Crystal record: ThPbI5Br (Cc)

This crystal was modelled from ThPbI6 (P-31c) by replacing 16.7% of the I by Br in an ordered pattern.

How was it computed?
Structure relaxed by r2SCAN in our DFT code. Also run on that structure: the hybrid revM06 (VASP). Relaxed separately: PBEsol (our DFT code).

Computing times, on virtual CPUs of a shared Intel Xeon server
Method | k-points | One run
r2SCAN (our DFT code) | 4×4×2 | 2.5 min on 6 CPUs
PBEsol (our DFT code) | 4×4×2 | 4 min on 2 CPUs
revM06 (VASP) | 2×2×1 | not given
One run is the wall time to compute the 16-atom cell from scratch, at fixed geometry with those k-points, plus any analysis of its bands, orbitals and charges, which differs between methods.

Spin-orbit coupling is left out of the properties listed below, though the crystal holds I, Pb and Th. The formation energy's elemental references include the Br2 molecule and the I2 molecule. revM06 is a global hybrid meta-GGA of the Minnesota family, with many parameters that were fitted to molecules. revM06 typically makes a semiconductor's gap 1.3 eV too wide.

Where are the atoms?
data_ThPbI5Br
_symmetry_space_group_name_H-M 'Cc'
_symmetry_Int_Tables_number 9
_cell_length_a 7.659
_cell_length_b 13.302
_cell_length_c 14.153
_cell_angle_alpha 90
_cell_angle_beta 91.29
_cell_angle_gamma 90
loop_
_atom_site_label
_atom_site_fract_x
_atom_site_fract_y
_atom_site_fract_z
I1 0.155 0.5029 0.3753
I2 0.1742 0.1723 0.8729
I3 0.1765 0.1728 0.3707
Br1 0.3466 0.0131 0.6309
I4 0.3265 0.3245 0.1266
I5 0.3196 0.6702 0.1266
Pb1 0.0049 0.0014 0.5006
Th1 0.4967 0.164 0.7465

What does the calculation predict?
Band gap (eV): r2SCAN gives 2.83, PBEsol gives 2.32, revM06 gives 4.72
Formation energy (eV/atom): r2SCAN gives −1.402, PBEsol gives −1.235
Volume per atom (Å³): r2SCAN gives 45.04, PBEsol gives 42.57
Harmonic-mean hole mass (m_e): r2SCAN gives 0.59

In r2SCAN the gap is indirect; the valence edge is mainly I p; the conduction edge is mainly Th d and Pb p.

What is known of its stability?
At 0 K, r2SCAN finds a vibration that is very soft or unstable.